Relaxed structures from a DFT study of Ce on C's site in C (Fd-3m)

They can include metastable forms and reference structures, such as a clean host or a free molecule. Learned potentials proposed many of the starting structures, and made any amorphous part.

A periodic cell (C127Ce), relaxed in r2SCAN:
128
Lattice="7.1195 -7.1195 0 7.1195 0 7.1195 0 -7.1195 7.1195" pbc="T T T"
C 4.858 -3.966 1.331
C 3.151 -2.259 1.33
C 6.416 -5.513 1.604
C 1.595 -0.687 1.575
C 3.987 -4.888 2.229
C 2.23 -3.129 2.228
C 7.607 -8.504 2.272
C 5.728 -6.633 2.281
C 6.686 -7.554 3.121
C 8.449 -5.792 3.121
C 3.113 -4.007 3.111
C 1.335 -2.258 3.146
C 4.897 -2.223 3.11
C 3.152 -0.443 3.147
C 4.858 -5.786 3.151
C 6.678 -3.966 3.152
C 7.568 -10.235 4.002
C 5.787 -8.453 4.002
C 9.35 -8.46 4.017
C 4.003 -6.671 4.003
C 7.565 -6.674 4.012
C 2.23 -4.89 3.988
C 5.777 -4.888 4.019
C 4.004 -3.116 4.002
C 6.678 -9.344 4.893
C 4.898 -7.563 4.893
C 8.458 -7.566 4.898
C 3.151 -5.788 4.858
C 6.675 -5.783 4.898
C 10.236 -5.787 4.893
C 1.335 -3.972 4.859
C 4.897 -4.008 4.895
C 8.455 -4.006 4.893
C 6.677 -2.265 4.853
C 3.114 -2.224 4.894
C 4.857 -0.444 4.853
C 7.607 -11.965 5.733
C 2.279 -6.639 5.732
C 5.787 -10.235 5.784
C 9.349 -10.22 5.777
C 4.007 -8.454 5.783
C 7.565 -8.453 5.784
C 11.106 -8.461 5.776
C 5.787 -6.675 5.784
C 9.342 -6.674 5.784
C 4.019 -4.89 5.777
C 7.565 -4.897 5.784
C 5.777 -3.132 5.775
C 1.595 -5.543 6.431
C 6.414 -0.718 6.4
C 6.686 -11.116 6.683
C 4.898 -9.345 6.674
C 8.458 -9.339 6.671
C 3.127 -7.558 6.679
C 6.677 -7.564 6.673
C 10.229 -7.567 6.67
C 4.902 -5.784 6.671
C 8.456 -5.785 6.673
C 12.008 -5.796 6.683
C 3.152 -3.971 6.675
C 6.675 -4.011 6.67
C 10.235 -4.005 6.674
C 4.857 -2.264 6.673
C 8.448 -2.233 6.679
C 9.399 -11.964 7.527
C 12.847 -8.513 7.521
Ce 7.514 -13.79 7.563
C 5.728 -11.957 7.604
C 4.003 -10.234 7.566
C 7.565 -10.226 7.564
C 11.123 -10.235 7.558
C 2.279 -8.505 7.598
C 5.787 -8.453 7.562
C 9.342 -8.453 7.562
C 4.015 -6.675 7.562
C 7.565 -6.675 7.562
C 11.115 -6.675 7.562
C 5.787 -4.897 7.562
C 9.343 -4.896 7.562
C 7.565 -3.124 7.561
C 8.448 -11.116 8.445
C 12.008 -7.554 8.441
C 3.127 -5.791 8.446
C 6.686 -2.233 8.441
C 6.675 -9.339 8.454
C 10.235 -9.344 8.45
C 4.902 -7.566 8.453
C 8.456 -7.564 8.452
C 6.677 -5.785 8.451
C 10.229 -5.783 8.454
C 4.898 -4.005 8.45
C 8.458 -4.01 8.453
C 11.127 -12.015 9.341
C 5.777 -10.218 9.349
C 9.344 -10.234 9.341
C 12.906 -10.234 9.34
C 4.019 -8.46 9.347
C 7.565 -8.453 9.34
C 11.124 -8.453 9.34
C 5.787 -6.675 9.34
C 9.342 -6.675 9.34
C 7.564 -4.897 9.34
C 9.399 -13.83 9.393
C 7.529 -11.956 9.401
C 10.235 -11.126 10.231
C 8.455 -9.344 10.231
C 12.018 -9.342 10.23
C 6.675 -7.567 10.226
C 10.235 -7.563 10.231
C 4.898 -5.786 10.232
C 8.457 -5.784 10.226
C 6.678 -4.005 10.231
C 11.123 -13.797 11.121
C 9.343 -12.015 11.123
C 12.906 -12.016 11.122
C 7.56 -10.234 11.122
C 11.125 -10.234 11.122
C 5.777 -8.461 11.104
C 9.343 -8.454 11.121
C 7.565 -6.676 11.113
C 12.018 -11.127 12.014
C 10.235 -9.343 12.013
C 8.448 -7.557 12.004
C 6.686 -5.796 12.004
C 12.847 -13.836 12.843
C 7.529 -8.513 12.843
C 11.124 -12.016 12.903
C 9.343 -10.235 12.903

A periodic cell (C127Ce, charge +2), relaxed in r2SCAN:
128
Lattice="7.1195 -7.1195 0 7.1195 0 7.1195 0 -7.1195 7.1195" pbc="T T T"
C 3.146 -2.255 1.325
C 4.824 -3.932 1.357
C 1.562 -0.671 1.419
C 6.308 -5.411 1.704
C 7.592 -8.49 2.225
C 3.962 -4.873 2.244
C 2.226 -3.123 2.221
C 5.68 -6.62 2.329
C 6.68 -7.544 3.121
C 8.434 -5.791 3.119
C 3.099 -3.996 3.122
C 1.344 -2.242 3.13
C 4.888 -2.207 3.122
C 3.135 -0.452 3.13
C 4.824 -5.761 3.186
C 6.649 -3.933 3.184
C 7.565 -10.237 4
C 5.788 -8.46 3.996
C 9.346 -8.455 4.01
C 3.993 -6.679 4.013
C 7.561 -6.672 4.014
C 2.225 -4.897 3.995
C 5.762 -4.874 4.046
C 3.998 -3.107 4.011
C 6.683 -9.347 4.89
C 4.905 -7.569 4.887
C 8.457 -7.566 4.896
C 3.145 -5.793 4.863
C 6.671 -5.781 4.904
C 10.238 -5.792 4.89
C 1.344 -3.988 4.876
C 4.888 -3.996 4.911
C 8.459 -4.016 4.886
C 6.683 -2.256 4.862
C 3.114 -2.221 4.897
C 4.88 -0.45 4.876
C 7.591 -12.012 5.748
C 2.293 -6.705 5.711
C 5.788 -10.241 5.777
C 9.346 -10.227 5.782
C 4.026 -8.47 5.767
C 7.565 -8.455 5.782
C 11.118 -8.455 5.783
C 5.788 -6.679 5.782
C 9.344 -6.676 5.782
C 4.011 -4.896 5.782
C 7.568 -4.899 5.783
C 5.785 -3.122 5.783
C 1.559 -5.699 6.449
C 6.594 -0.676 6.441
C 6.68 -11.116 6.693
C 4.905 -9.35 6.668
C 8.457 -9.341 6.671
C 3.153 -7.585 6.652
C 6.679 -7.566 6.671
C 10.233 -7.565 6.672
C 4.904 -5.788 6.669
C 8.457 -5.788 6.671
C 12.008 -5.788 6.695
C 3.134 -3.988 6.666
C 6.679 -4.013 6.669
C 10.241 -4.015 6.669
C 8.477 -2.264 6.651
C 4.88 -2.242 6.668
C 9.38 -12.013 7.532
C 2.294 -8.526 7.531
C 12.903 -8.49 7.535
C 5.68 -11.908 7.615
C 3.994 -10.224 7.558
C 7.561 -10.223 7.565
C 11.127 -10.237 7.56
C 5.788 -8.454 7.558
C 9.344 -8.455 7.561
C 4.02 -6.687 7.551
C 7.567 -6.678 7.559
C 11.113 -6.671 7.566
C 5.79 -4.901 7.559
C 9.344 -4.899 7.559
C 7.576 -3.131 7.551
Ce 7.363 -13.604 7.755
C 8.434 -11.118 8.447
C 10.238 -9.347 8.445
C 4.904 -7.568 8.449
C 8.457 -7.566 8.449
C 12.008 -7.541 8.448
C 3.134 -5.802 8.435
C 6.68 -5.789 8.448
C 4.902 -4.011 8.445
C 8.459 -4.013 8.449
C 6.692 -2.244 8.437
C 6.671 -9.334 8.456
C 10.224 -5.78 8.457
C 9.38 -13.824 9.344
C 11.13 -12.021 9.335
C 9.348 -10.242 9.336
C 12.91 -10.242 9.336
C 4.012 -8.456 9.341
C 7.568 -8.454 9.337
C 11.13 -8.459 9.337
C 5.79 -6.678 9.336
C 9.344 -6.678 9.338
C 7.567 -4.9 9.336
C 7.511 -11.91 9.446
C 5.762 -10.191 9.363
C 10.239 -11.135 10.221
C 8.459 -9.351 10.221
C 12.025 -9.349 10.222
C 6.679 -7.568 10.224
C 10.241 -7.568 10.222
C 4.902 -5.792 10.226
C 8.459 -5.788 10.224
C 6.683 -4.011 10.226
C 11.127 -13.796 11.12
C 9.347 -12.02 11.114
C 12.91 -12.021 11.114
C 7.567 -10.225 11.132
C 11.133 -10.245 11.111
C 5.785 -8.455 11.115
C 9.359 -8.471 11.098
C 7.576 -6.686 11.105
C 12.025 -11.134 12.007
C 10.248 -9.359 11.997
C 8.477 -7.586 11.973
C 6.692 -5.8 11.993
C 7.597 -8.527 12.829
C 12.903 -13.821 12.866
C 11.13 -12.019 12.897
C 9.359 -10.258 12.885

A periodic cell (C127Ce, charge -2, atomic moments summing to 1.3 μB), relaxed in r2SCAN:
128
Lattice="7.1195 -7.1195 0 7.1195 0 7.1195 0 -7.1195 7.1195" pbc="T T T"
C 4.861 -3.97 1.326
C 3.15 -2.258 1.326
C 6.408 -5.507 1.613
C 1.605 -0.703 1.59
C 3.989 -4.889 2.228
C 2.23 -3.127 2.227
C 7.606 -8.504 2.27
C 5.729 -6.636 2.272
C 6.684 -7.558 3.118
C 4.859 -5.793 3.148
C 8.45 -5.791 3.113
C 3.112 -4.008 3.11
C 1.329 -2.257 3.145
C 4.899 -2.222 3.11
C 3.15 -0.437 3.146
C 6.684 -3.967 3.15
C 7.567 -10.234 4.004
C 5.787 -8.453 4.003
C 9.349 -8.461 4.015
C 4.003 -6.672 4.001
C 7.565 -6.673 4.008
C 2.23 -4.893 3.989
C 5.779 -4.889 4.017
C 4.003 -3.114 4.002
C 6.679 -9.346 4.893
C 4.896 -7.565 4.892
C 8.457 -7.566 4.898
C 3.15 -5.794 4.858
C 6.675 -5.782 4.897
C 10.236 -5.785 4.893
C 1.33 -3.973 4.862
C 4.898 -4.009 4.895
C 8.458 -4.005 4.893
C 6.683 -2.264 4.854
C 3.112 -2.223 4.895
C 4.859 -0.438 4.858
C 7.606 -11.965 5.736
C 2.272 -6.643 5.729
C 5.789 -10.235 5.789
C 9.349 -10.22 5.779
C 4.007 -8.453 5.785
C 7.565 -8.455 5.784
C 11.107 -8.461 5.777
C 5.785 -6.675 5.785
C 9.342 -6.675 5.785
C 4.015 -4.89 5.777
C 7.563 -4.896 5.785
C 5.778 -3.131 5.775
C 1.619 -5.521 6.408
C 6.402 -0.732 6.388
C 6.686 -11.12 6.683
C 4.897 -9.346 6.673
C 8.457 -9.339 6.673
C 3.121 -7.561 6.674
C 6.675 -7.565 6.672
C 10.228 -7.566 6.671
C 4.901 -5.784 6.67
C 8.456 -5.785 6.673
C 12.016 -5.795 6.683
C 3.15 -3.97 6.68
C 6.675 -4.011 6.669
C 10.235 -4.005 6.671
C 4.858 -2.26 6.678
C 8.448 -2.224 6.678
Ce 7.535 -13.786 7.541
C 9.39 -11.961 7.53
C 12.848 -8.504 7.522
C 5.734 -11.966 7.602
C 4.005 -10.236 7.567
C 7.564 -10.226 7.565
C 11.122 -10.232 7.558
C 2.272 -8.501 7.598
C 5.786 -8.453 7.562
C 9.341 -8.453 7.563
C 4.01 -6.674 7.561
C 7.564 -6.675 7.562
C 11.115 -6.674 7.562
C 5.785 -4.897 7.562
C 9.34 -4.897 7.562
C 7.564 -3.12 7.56
C 8.449 -11.123 8.446
C 12.012 -7.555 8.443
C 3.121 -5.787 8.447
C 6.684 -2.227 8.443
C 6.677 -9.339 8.455
C 10.235 -9.343 8.455
C 4.901 -7.565 8.452
C 8.456 -7.565 8.453
C 6.675 -5.785 8.453
C 10.228 -5.784 8.454
C 4.896 -4.005 8.451
C 8.455 -4.011 8.452
C 11.126 -12.016 9.339
C 5.78 -10.219 9.349
C 9.344 -10.225 9.345
C 12.906 -10.234 9.339
C 4.017 -8.461 9.347
C 7.563 -8.454 9.341
C 11.119 -8.454 9.341
C 5.785 -6.675 9.34
C 9.341 -6.675 9.341
C 7.564 -4.897 9.341
C 9.394 -13.829 9.39
C 7.534 -11.963 9.388
C 10.235 -11.123 10.233
C 8.459 -9.343 10.231
C 12.017 -9.342 10.23
C 6.676 -7.567 10.227
C 10.235 -7.567 10.231
C 4.897 -5.786 10.234
C 8.457 -5.785 10.228
C 6.678 -4.006 10.235
C 11.124 -13.798 11.124
C 9.344 -12.015 11.124
C 12.91 -12.021 11.126
C 7.558 -10.234 11.121
C 11.125 -10.236 11.124
C 5.78 -8.463 11.106
C 9.343 -8.457 11.115
C 7.564 -6.677 11.117
C 12.019 -11.128 12.017
C 10.235 -9.345 12.011
C 8.449 -7.558 12.012
C 6.688 -5.797 12.011
C 12.848 -13.832 12.852
C 11.12 -12.015 12.906
C 9.345 -10.239 12.903
C 7.533 -8.505 12.851

A periodic cell (C127Ce, charge -4, atomic moments summing to 2.2 μB), relaxed in r2SCAN:
128
Lattice="7.1195 -7.1195 0 7.1195 0 7.1195 0 -7.1195 7.1195" pbc="T T T"
C 4.862 -3.969 1.326
C 3.15 -2.261 1.322
C 6.417 -5.521 1.599
C 1.611 -0.712 1.602
C 3.991 -4.891 2.229
C 2.226 -3.129 2.226
C 7.603 -8.507 2.275
C 5.733 -6.639 2.267
C 6.692 -7.553 3.113
C 4.859 -5.792 3.148
C 8.449 -5.793 3.111
C 3.115 -4.007 3.108
C 1.33 -2.259 3.148
C 4.898 -2.223 3.11
C 6.687 -3.969 3.15
C 3.152 -0.434 3.15
C 7.565 -10.235 4.002
C 5.784 -8.451 4.002
C 9.349 -8.459 4.018
C 4.002 -6.672 3.999
C 7.565 -6.673 4.006
C 2.229 -4.89 3.987
C 5.778 -4.889 4.017
C 4.002 -3.115 4.003
C 6.678 -9.345 4.89
C 4.893 -7.568 4.89
C 8.456 -7.567 4.896
C 3.152 -5.797 4.855
C 6.677 -5.785 4.898
C 10.238 -5.783 4.893
C 1.329 -3.971 4.857
C 4.898 -4.008 4.895
C 8.46 -4.005 4.891
C 6.688 -2.261 4.855
C 3.115 -2.223 4.897
C 4.86 -0.437 4.857
C 7.602 -11.962 5.73
C 2.27 -6.645 5.728
C 5.783 -10.232 5.785
C 9.346 -10.221 5.779
C 4.005 -8.455 5.78
C 7.564 -8.454 5.783
C 11.111 -8.459 5.776
C 5.78 -6.675 5.785
C 9.339 -6.675 5.783
C 4.013 -4.891 5.776
C 7.562 -4.896 5.782
C 5.779 -3.129 5.777
C 1.61 -5.518 6.403
C 6.417 -0.709 6.406
C 6.686 -11.122 6.682
C 4.894 -9.348 6.67
C 8.458 -9.341 6.671
C 3.113 -7.559 6.68
C 6.674 -7.564 6.671
C 10.23 -7.564 6.671
C 4.895 -5.785 6.672
C 8.455 -5.784 6.67
C 12.017 -5.793 6.68
C 3.15 -3.969 6.683
C 6.676 -4.011 6.671
C 10.236 -4.006 6.67
C 4.862 -2.261 6.679
C 8.451 -2.225 6.679
C 9.385 -11.96 7.531
C 12.855 -8.498 7.524
Ce 7.59 -13.794 7.563
C 5.736 -11.97 7.6
C 4.002 -10.238 7.566
C 7.565 -10.232 7.564
C 11.122 -10.232 7.558
C 2.266 -8.51 7.594
C 5.78 -8.453 7.561
C 9.339 -8.453 7.562
C 3.997 -6.675 7.562
C 7.562 -6.675 7.562
C 11.12 -6.675 7.562
C 5.78 -4.897 7.563
C 9.339 -4.897 7.563
C 7.565 -3.118 7.56
C 8.451 -11.124 8.445
C 12.017 -7.557 8.444
C 3.113 -5.791 8.444
C 6.687 -2.227 8.442
C 6.676 -9.339 8.453
C 10.236 -9.343 8.454
C 4.896 -7.565 8.453
C 8.455 -7.566 8.454
C 6.674 -5.785 8.453
C 10.23 -5.786 8.453
C 4.894 -4.002 8.454
C 8.458 -4.009 8.454
C 11.124 -12.014 9.344
C 5.779 -10.22 9.347
C 9.341 -10.225 9.347
C 12.903 -10.237 9.339
C 4.013 -8.459 9.349
C 7.562 -8.453 9.342
C 11.119 -8.454 9.343
C 5.781 -6.674 9.34
C 9.339 -6.675 9.341
C 7.564 -4.896 9.342
C 9.39 -13.824 9.397
C 7.537 -11.968 9.39
C 10.236 -11.123 10.235
C 8.46 -9.345 10.233
C 12.017 -9.344 10.231
C 6.677 -7.565 10.227
C 10.238 -7.566 10.232
C 4.893 -5.782 10.235
C 8.456 -5.783 10.228
C 6.678 -4.005 10.234
C 11.122 -13.797 11.126
C 9.341 -12.01 11.129
C 12.903 -12.018 11.123
C 7.562 -10.235 11.122
C 11.123 -10.234 11.122
C 5.778 -8.461 11.107
C 9.342 -8.458 11.114
C 7.565 -6.677 11.118
C 12.017 -11.125 12.012
C 10.236 -9.346 12.008
C 8.449 -7.557 12.013
C 6.692 -5.796 12.011
C 12.853 -13.829 12.857
C 11.119 -12.016 12.901
C 9.341 -10.244 12.897
C 7.537 -8.501 12.854

A periodic cell (C127Ce, charge -3, atomic moments summing to 0.7 μB), relaxed in r2SCAN:
128
Lattice="7.1195 -7.1195 0 7.1195 0 7.1195 0 -7.1195 7.1195" pbc="T T T"
C 4.862 -3.968 1.324
C 3.151 -2.257 1.322
C 6.417 -5.516 1.598
C 1.607 -0.703 1.591
C 3.994 -4.888 2.221
C 2.236 -3.127 2.221
C 7.603 -8.509 2.268
C 5.733 -6.64 2.264
C 6.688 -7.556 3.111
C 4.863 -5.792 3.141
C 8.455 -5.79 3.106
C 3.118 -4.006 3.107
C 6.689 -3.965 3.144
C 1.336 -2.258 3.141
C 4.903 -2.219 3.105
C 3.153 -0.434 3.142
C 7.568 -10.233 3.997
C 9.354 -8.456 4.01
C 5.791 -8.449 3.996
C 4.007 -6.67 3.995
C 7.569 -6.672 4
C 2.234 -4.891 3.985
C 5.785 -4.887 4.01
C 4.006 -3.113 3.997
C 6.681 -9.344 4.884
C 4.897 -7.563 4.886
C 8.46 -7.562 4.891
C 3.154 -5.792 4.853
C 6.679 -5.781 4.889
C 10.239 -5.781 4.887
C 1.336 -3.968 4.853
C 4.903 -4.006 4.889
C 8.462 -4.003 4.886
C 6.689 -2.262 4.85
C 3.118 -2.221 4.89
C 4.864 -0.435 4.854
C 7.603 -11.954 5.727
C 2.277 -6.647 5.725
C 5.787 -10.23 5.783
C 9.354 -10.219 5.774
C 4.009 -8.452 5.781
C 7.567 -8.45 5.779
C 11.114 -8.458 5.774
C 5.786 -6.673 5.779
C 9.346 -6.673 5.78
C 4.018 -4.888 5.773
C 7.564 -4.893 5.779
C 5.784 -3.127 5.771
C 1.615 -5.518 6.399
C 6.416 -0.715 6.399
C 6.686 -11.12 6.673
C 4.894 -9.342 6.667
C 8.457 -9.335 6.667
C 3.118 -7.559 6.67
C 6.675 -7.564 6.665
C 10.231 -7.562 6.667
C 4.903 -5.784 6.667
C 8.46 -5.783 6.667
C 12.023 -5.791 6.675
C 3.152 -3.968 6.672
C 6.679 -4.01 6.665
C 10.238 -4.003 6.664
C 4.862 -2.258 6.671
C 8.453 -2.222 6.672
C 9.392 -11.96 7.528
C 12.857 -8.502 7.52
Ce 7.579 -13.792 7.559
C 5.738 -11.965 7.595
C 4.005 -10.235 7.561
C 7.568 -10.227 7.559
C 11.125 -10.231 7.553
C 2.271 -8.503 7.587
C 9.343 -8.451 7.557
C 5.787 -8.45 7.557
C 4.005 -6.673 7.558
C 7.566 -6.673 7.557
C 11.123 -6.673 7.556
C 5.786 -4.896 7.558
C 9.344 -4.896 7.557
C 7.568 -3.12 7.554
C 8.452 -11.125 8.442
C 6.679 -9.337 8.45
C 10.239 -9.343 8.449
C 4.903 -7.563 8.448
C 8.46 -7.563 8.448
C 12.022 -7.555 8.439
C 3.116 -5.787 8.444
C 6.675 -5.782 8.449
C 10.231 -5.784 8.448
C 4.895 -4.004 8.448
C 8.458 -4.01 8.447
C 6.687 -2.227 8.44
C 11.128 -12.014 9.332
C 5.784 -10.219 9.343
C 9.346 -10.225 9.338
C 12.908 -10.234 9.331
C 4.016 -8.457 9.342
C 7.565 -8.453 9.335
C 11.121 -8.455 9.334
C 5.786 -6.673 9.335
C 9.345 -6.673 9.335
C 7.568 -4.894 9.335
C 9.393 -13.82 9.388
C 7.543 -11.967 9.38
C 10.238 -11.12 10.229
C 8.464 -9.343 10.227
C 12.02 -9.342 10.224
C 6.679 -7.565 10.225
C 10.239 -7.566 10.227
C 4.897 -5.782 10.228
C 8.46 -5.784 10.223
C 6.68 -4.002 10.23
C 11.127 -13.795 11.119
C 9.347 -12.008 11.123
C 12.91 -12.016 11.118
C 7.563 -10.233 11.116
C 11.124 -10.232 11.117
C 5.785 -8.459 11.104
C 9.347 -8.457 11.111
C 7.57 -6.675 11.115
C 12.019 -11.124 12.01
C 10.237 -9.346 12.005
C 8.454 -7.555 12.011
C 6.689 -5.79 12.003
C 12.854 -13.826 12.851
C 11.12 -12.011 12.9
C 9.345 -10.242 12.896
C 7.543 -8.501 12.855

A periodic cell (C127Ce, charge -3, atomic moments summing to 1.7 μB), relaxed in r2SCAN:
128
Lattice="7.1195 -7.1195 0 7.1195 0 7.1195 0 -7.1195 7.1195" pbc="T T T"
C 4.86 -3.968 1.327
C 3.149 -2.263 1.326
C 6.409 -5.509 1.605
C 1.613 -0.715 1.601
C 3.99 -4.889 2.228
C 2.23 -3.13 2.228
C 7.604 -8.508 2.272
C 5.731 -6.639 2.268
C 6.689 -7.554 3.113
C 4.861 -5.795 3.145
C 8.45 -5.796 3.108
C 3.114 -4.007 3.111
C 6.685 -3.967 3.149
C 1.332 -2.259 3.146
C 4.899 -2.222 3.11
C 3.151 -0.435 3.147
C 7.567 -10.234 4.003
C 5.787 -8.451 4
C 9.348 -8.458 4.016
C 4.003 -6.672 3.999
C 7.565 -6.673 4.005
C 2.228 -4.891 3.989
C 5.78 -4.889 4.016
C 4.003 -3.115 4.003
C 6.678 -9.345 4.89
C 4.895 -7.564 4.891
C 8.457 -7.564 4.897
C 3.151 -5.796 4.858
C 6.677 -5.784 4.897
C 10.237 -5.785 4.894
C 1.331 -3.971 4.859
C 4.899 -4.008 4.895
C 8.46 -4.004 4.893
C 6.686 -2.263 4.856
C 3.113 -2.223 4.895
C 4.861 -0.434 4.861
C 7.604 -11.961 5.733
C 2.27 -6.644 5.729
C 5.785 -10.234 5.786
C 9.349 -10.22 5.778
C 4.005 -8.453 5.784
C 7.564 -8.454 5.784
C 11.11 -8.461 5.777
C 5.783 -6.675 5.784
C 9.341 -6.676 5.783
C 4.013 -4.89 5.776
C 7.562 -4.897 5.784
C 5.778 -3.129 5.775
C 1.613 -5.516 6.404
C 6.41 -0.72 6.402
C 6.685 -11.121 6.68
C 4.895 -9.346 6.672
C 8.458 -9.34 6.672
C 3.118 -7.559 6.674
C 6.675 -7.565 6.67
C 10.23 -7.566 6.67
C 4.897 -5.786 6.67
C 8.456 -5.786 6.67
C 12.015 -5.794 6.681
C 3.148 -3.968 6.68
C 6.675 -4.01 6.669
C 10.235 -4.005 6.67
C 4.861 -2.261 6.679
C 8.45 -2.226 6.678
C 9.389 -11.959 7.531
C 12.854 -8.503 7.526
Ce 7.552 -13.796 7.56
C 5.733 -11.965 7.598
C 4.002 -10.237 7.565
C 7.563 -10.228 7.564
C 11.121 -10.232 7.559
C 2.27 -8.51 7.593
C 5.784 -8.453 7.561
C 9.34 -8.453 7.562
C 4.003 -6.675 7.562
C 7.562 -6.675 7.562
C 11.117 -6.675 7.562
C 5.784 -4.897 7.563
C 9.34 -4.896 7.562
C 7.564 -3.121 7.56
C 8.449 -11.124 8.447
C 12.015 -7.555 8.444
C 6.685 -2.23 8.445
C 6.675 -9.339 8.455
C 10.235 -9.345 8.454
C 4.898 -7.564 8.455
C 8.456 -7.564 8.453
C 3.119 -5.79 8.451
C 6.675 -5.785 8.454
C 10.229 -5.784 8.454
C 4.895 -4.003 8.452
C 8.458 -4.01 8.453
C 11.125 -12.016 9.341
C 5.778 -10.22 9.349
C 9.341 -10.225 9.345
C 12.904 -10.236 9.338
C 4.014 -8.46 9.348
C 7.562 -8.452 9.341
C 11.119 -8.455 9.341
C 5.783 -6.675 9.341
C 9.341 -6.674 9.341
C 7.564 -4.896 9.34
C 9.389 -13.825 9.395
C 7.536 -11.968 9.387
C 10.234 -11.121 10.235
C 8.46 -9.345 10.232
C 12.018 -9.343 10.228
C 6.677 -7.566 10.228
C 10.237 -7.564 10.23
C 4.895 -5.786 10.233
C 8.457 -5.785 10.227
C 6.679 -4.004 10.235
C 11.122 -13.798 11.125
C 9.343 -12.01 11.13
C 12.906 -12.017 11.123
C 7.56 -10.235 11.122
C 11.124 -10.235 11.121
C 5.779 -8.461 11.109
C 9.344 -8.459 11.113
C 7.565 -6.676 11.119
C 12.018 -11.126 12.015
C 10.234 -9.349 12.009
C 8.449 -7.554 12.015
C 6.689 -5.795 12.01
C 12.852 -13.83 12.857
C 11.119 -12.014 12.903
C 9.342 -10.243 12.899
C 7.536 -8.5 12.857

A periodic cell (C127Ce, charge -1, atomic moments summing to 0.7 μB), relaxed in r2SCAN:
128
Lattice="7.1195 -7.1195 0 7.1195 0 7.1195 0 -7.1195 7.1195" pbc="T T T"
C 4.858 -3.967 1.329
C 3.15 -2.258 1.327
C 6.404 -5.506 1.611
C 1.603 -0.695 1.582
C 3.988 -4.889 2.228
C 2.23 -3.129 2.225
C 7.611 -8.505 2.273
C 5.727 -6.635 2.278
C 6.685 -7.555 3.115
C 8.452 -5.787 3.115
C 3.114 -4.006 3.111
C 6.683 -3.968 3.15
C 1.336 -2.259 3.147
C 4.898 -2.223 3.109
C 3.15 -0.44 3.145
C 4.858 -5.788 3.151
C 7.566 -10.235 4.002
C 5.787 -8.452 4.001
C 9.349 -8.458 4.016
C 4.003 -6.673 4.003
C 7.566 -6.672 4.007
C 2.23 -4.892 3.989
C 5.78 -4.889 4.018
C 4.005 -3.115 4.003
C 6.678 -9.345 4.892
C 4.897 -7.564 4.892
C 8.456 -7.564 4.897
C 3.15 -5.791 4.86
C 6.677 -5.784 4.897
C 10.235 -5.786 4.893
C 1.335 -3.971 4.859
C 4.899 -4.008 4.895
C 8.455 -4.005 4.893
C 6.682 -2.263 4.855
C 3.114 -2.224 4.894
C 4.857 -0.443 4.854
C 7.611 -11.964 5.732
C 2.274 -6.643 5.733
C 5.787 -10.236 5.785
C 9.35 -10.221 5.779
C 4.006 -8.453 5.784
C 7.565 -8.453 5.784
C 11.107 -8.46 5.777
C 5.786 -6.675 5.784
C 9.342 -6.675 5.784
C 4.018 -4.891 5.778
C 7.564 -4.896 5.784
C 5.78 -3.131 5.776
C 1.604 -5.534 6.423
C 6.401 -0.726 6.392
C 6.686 -11.122 6.682
C 4.897 -9.345 6.674
C 8.457 -9.34 6.673
C 3.12 -7.562 6.675
C 6.676 -7.564 6.672
C 10.229 -7.565 6.672
C 4.9 -5.785 6.673
C 8.455 -5.785 6.672
C 12.013 -5.793 6.681
C 3.151 -3.972 6.678
C 6.677 -4.01 6.671
C 10.236 -4.006 6.673
C 4.857 -2.264 6.674
C 8.453 -2.227 6.674
C 9.393 -11.965 7.531
C 12.846 -8.511 7.522
Ce 7.514 -13.791 7.567
C 5.728 -11.959 7.602
C 4.003 -10.234 7.565
C 7.567 -10.23 7.566
C 11.123 -10.235 7.559
C 2.273 -8.504 7.594
C 5.786 -8.453 7.562
C 9.342 -8.453 7.562
C 4.008 -6.675 7.562
C 7.564 -6.675 7.562
C 11.118 -6.675 7.562
C 5.786 -4.896 7.562
C 9.342 -4.897 7.562
C 7.567 -3.119 7.559
C 12.013 -7.557 8.444
C 3.121 -5.788 8.449
C 6.686 -2.227 8.443
C 8.453 -11.122 8.45
C 6.677 -9.34 8.453
C 10.235 -9.344 8.451
C 4.9 -7.564 8.451
C 8.455 -7.564 8.452
C 6.676 -5.785 8.452
C 10.23 -5.785 8.452
C 4.897 -4.005 8.451
C 8.457 -4.01 8.451
C 11.125 -12.016 9.34
C 5.78 -10.219 9.348
C 9.343 -10.228 9.343
C 12.907 -10.233 9.339
C 4.018 -8.459 9.346
C 7.564 -8.453 9.34
C 11.121 -8.454 9.34
C 5.786 -6.675 9.34
C 9.342 -6.675 9.34
C 7.565 -4.897 9.34
C 9.394 -13.826 9.392
C 7.536 -11.964 9.391
C 10.234 -11.124 10.232
C 8.455 -9.344 10.232
C 12.018 -9.342 10.229
C 6.677 -7.566 10.228
C 10.235 -7.563 10.231
C 4.897 -5.786 10.232
C 8.457 -5.786 10.227
C 6.678 -4.005 10.232
C 11.122 -13.796 11.122
C 9.343 -12.014 11.126
C 12.907 -12.018 11.124
C 7.559 -10.235 11.122
C 11.124 -10.234 11.122
C 5.779 -8.462 11.106
C 9.343 -8.454 11.117
C 7.567 -6.678 11.117
C 12.018 -11.127 12.014
C 10.234 -9.344 12.012
C 8.452 -7.563 12.01
C 6.686 -5.795 12.009
C 12.845 -13.835 12.845
C 11.122 -12.015 12.904
C 9.343 -10.24 12.902
C 7.536 -8.505 12.852
